Relaxed structures: Si4CSn3

A uniaxial stress strained Si4CSn3 along [100]. Positive strain is tensile. Indices refer to the conventional cell of the ordered crystal (Pm). The atoms and the rest of the lattice relaxed, so that the only stress is the imposed one.

Si4CSn3 (Pm), relaxed in PBEsol (GPAW):
{"group": "Pm", "cell": {"a": 5.649, "b": 3.722, "c": 8.217, "beta": 90.68}, "sites": [["C", "1a", 0.7205, 0, 0.2143], ["Si", "1a", 0.521, 0, 0.0274], ["Si", "1a", 0.7577, 0, 0.7859], ["Si", "1b", 0.0088, 0.5, 0.784], ["Si", "1b", 0.2757, 0.5, 0.0014], ["Sn", "1a", 0.582, 0, 0.474], ["Sn", "1b", 0.1954, 0.5, 0.5021], ["Sn", "1b", 0.9388, 0.5, 0.2109]]}

Si4CSn3 (Pm), +0.8% uniaxial strain along [100], relaxed in r2SCAN (VASP):
{"group": "Pm", "cell": {"a": 5.694, "b": 3.862, "c": 8.016, "beta": 90.64}, "sites": [["C", "1a", 0.7204, 0, 0.2155], ["Si", "1a", 0.5174, 0, 0.0246], ["Si", "1a", 0.7688, 0, 0.7799], ["Si", "1b", 0.0103, 0.5, 0.7826], ["Si", "1b", 0.2773, 0.5, 0.0044], ["Sn", "1a", 0.559, 0, 0.4741], ["Sn", "1b", 0.2116, 0.5, 0.5019], ["Sn", "1b", 0.9352, 0.5, 0.2171]]}

Si4CSn3 (Pm), +0.8% uniaxial strain along [100], relaxed in PBEsol (GPAW):
{"group": "Pm", "cell": {"a": 5.693, "b": 3.716, "c": 8.186, "beta": 90.71}, "sites": [["C", "1a", 0.7205, 0, 0.2139], ["Si", "1a", 0.5207, 0, 0.0269], ["Si", "1a", 0.759, 0, 0.7861], ["Si", "1b", 0.0089, 0.5, 0.7846], ["Si", "1b", 0.2758, 0.5, 0.0019], ["Sn", "1a", 0.5811, 0, 0.4739], ["Sn", "1b", 0.1959, 0.5, 0.502], ["Sn", "1b", 0.9381, 0.5, 0.2106]]}

Si4CSn3 (Pm), +1.6% uniaxial strain along [100], relaxed in r2SCAN (VASP):
{"group": "Pm", "cell": {"a": 5.739, "b": 3.855, "c": 7.994, "beta": 90.67}, "sites": [["C", "1a", 0.7202, 0, 0.2153], ["Si", "1a", 0.5174, 0, 0.0243], ["Si", "1a", 0.7694, 0, 0.7799], ["Si", "1b", 0.0105, 0.5, 0.7828], ["Si", "1b", 0.2772, 0.5, 0.0047], ["Sn", "1a", 0.5586, 0, 0.4742], ["Sn", "1b", 0.212, 0.5, 0.5017], ["Sn", "1b", 0.9348, 0.5, 0.217]]}

Si4CSn3 (Pm), +1.6% uniaxial strain along [100], relaxed in PBEsol (GPAW):
{"group": "Pm", "cell": {"a": 5.738, "b": 3.709, "c": 8.156, "beta": 90.73}, "sites": [["C", "1a", 0.7206, 0, 0.2134], ["Si", "1a", 0.5205, 0, 0.0263], ["Si", "1a", 0.7606, 0, 0.7864], ["Si", "1b", 0.009, 0.5, 0.7853], ["Si", "1b", 0.2759, 0.5, 0.0026], ["Sn", "1a", 0.5803, 0, 0.4738], ["Sn", "1b", 0.1957, 0.5, 0.5019], ["Sn", "1b", 0.9373, 0.5, 0.2102]]}

Si4CSn3 (Pm), +2.4% uniaxial strain along [100], relaxed in r2SCAN (VASP):
{"group": "Pm", "cell": {"a": 5.784, "b": 3.848, "c": 7.973, "beta": 90.7}, "sites": [["C", "1a", 0.7199, 0, 0.2152], ["Si", "1a", 0.5173, 0, 0.0239], ["Si", "1a", 0.7701, 0, 0.78], ["Si", "1b", 0.0106, 0.5, 0.783], ["Si", "1b", 0.277, 0.5, 0.0051], ["Sn", "1a", 0.5582, 0, 0.4742], ["Sn", "1b", 0.2124, 0.5, 0.5016], ["Sn", "1b", 0.9344, 0.5, 0.2169]]}

Si4CSn3 (Pm), +2.4% uniaxial strain along [100], relaxed in PBEsol (GPAW):
{"group": "Pm", "cell": {"a": 5.783, "b": 3.706, "c": 8.12, "beta": 90.77}, "sites": [["C", "1a", 0.7207, 0, 0.213], ["Si", "1a", 0.5202, 0, 0.0258], ["Si", "1a", 0.7621, 0, 0.7865], ["Si", "1b", 0.0092, 0.5, 0.7859], ["Si", "1b", 0.2761, 0.5, 0.0034], ["Sn", "1a", 0.5792, 0, 0.4737], ["Sn", "1b", 0.1963, 0.5, 0.5018], ["Sn", "1b", 0.9363, 0.5, 0.2099]]}

Si4CSn3 (Pm), +2.4% uniaxial strain along [100], other dimensions held, relaxed in r2SCAN (VASP):
{"group": "Pm", "cell": {"a": 5.784, "b": 3.87, "c": 8.039, "beta": 90.61}, "sites": [["C", "1a", 0.7196, 0, 0.215], ["Si", "1a", 0.5176, 0, 0.0244], ["Si", "1a", 0.7702, 0, 0.7801], ["Si", "1b", 0.011, 0.5, 0.7829], ["Si", "1b", 0.2769, 0.5, 0.0047], ["Sn", "1a", 0.558, 0, 0.4739], ["Sn", "1b", 0.212, 0.5, 0.5017], ["Sn", "1b", 0.9346, 0.5, 0.2172]]}

Si4CSn3 (Pm), +2.4% uniaxial strain along [100], other dimensions held, relaxed in PBEsol (GPAW):
{"group": "Pm", "cell": {"a": 5.783, "b": 3.72, "c": 8.221, "beta": 90.69}, "sites": [["C", "1a", 0.7202, 0, 0.2125], ["Si", "1a", 0.521, 0, 0.0264], ["Si", "1a", 0.7614, 0, 0.7867], ["Si", "1b", 0.0097, 0.5, 0.7857], ["Si", "1b", 0.2758, 0.5, 0.0029], ["Sn", "1a", 0.5797, 0, 0.4732], ["Sn", "1b", 0.1952, 0.5, 0.5022], ["Sn", "1b", 0.937, 0.5, 0.2104]]}
